Crystal record: Sn3Ge2Pb (I-4m2)

This crystal was modelled from Sn3Ge2Si (I-4m2; itself made from Ge by substitution) by replacing Si by Pb.

Method
We optimised the atoms and lattice with plane-wave r2SCAN in our DFT code, keeping the symmetry. For comparison we relaxed it with PBEsol (our DFT code) and the machine-learned potential SevenNet-0.

Computing times, on virtual CPUs of a shared AMD EPYC server
Method | k-points | One run
r2SCAN (our DFT code) | 8×8×8 | 90 s on 1 CPU
PBEsol (our DFT code) | 8×8×8 | 49 s on 1 CPU
mBEEF (VASP) | 8×8×8 | not given
r2SCAN+D3(BJ) (VASP) | 8×8×8 | not given
HSE06 (our DFT code) | 8×8×8 | 45 s on 12 CPUs
HISS (our DFT code) | 8×8×8 | 60 s on 12 CPUs
SevenNet-0 | n/a | under 1 s on 1 CPU
One run is the wall time to compute the 6-atom cell from scratch, at fixed geometry with those k-points, plus any analysis of its bands, orbitals and charges, which differs between methods.

The density of states is a broadened average over interpolated bands, and can be 20% or more from the value at the Fermi level itself.

Structure
The crystal is tetragonal (I-4m2). Its primitive cell in JSON:
{"lattice_angstrom": [[0.0, -4.4668, 0.0], [-4.4668, 0.0, 0.0], [2.2334, -2.2334, -9.5818]], "species": ["Pb", "Ge", "Ge", "Sn", "Sn", "Sn"], "fractional": [[0.0, 0.0, 0.0], [0.6717, 0.3283, 0.6566], [0.3283, 0.6717, 0.3434], [0.0938, 0.4062, 0.8124], [0.4062, 0.0938, 0.1876], [0.75, 0.75, 0.5]]}

Stability
At 0 K, r2SCAN finds no imaginary vibration at the zone centre. In r2SCAN it is unstable against its elements.

Properties
Property | Method and value
Formation energy (eV/atom) | r2SCAN gives 0.098, PBEsol gives 0.113, SevenNet-0 gives 0.102
Volume per atom (Å³) | r2SCAN gives 31.86, PBEsol gives 31.60, SevenNet-0 gives 33.74
Bulk modulus (GPa) | PBEsol gives 45, SevenNet-0 gives 36
Density of states at E_F (states/eV per atom) | r2SCAN gives 0.09, PBEsol gives 0.14
Shear modulus (GPa) | PBEsol gives 21, SevenNet-0 gives 8
Debye temperature from elasticity (K) | PBEsol gives 195, SevenNet-0 gives 119

It has no band gap in r2SCAN. It has none in HSE06 or HISS either.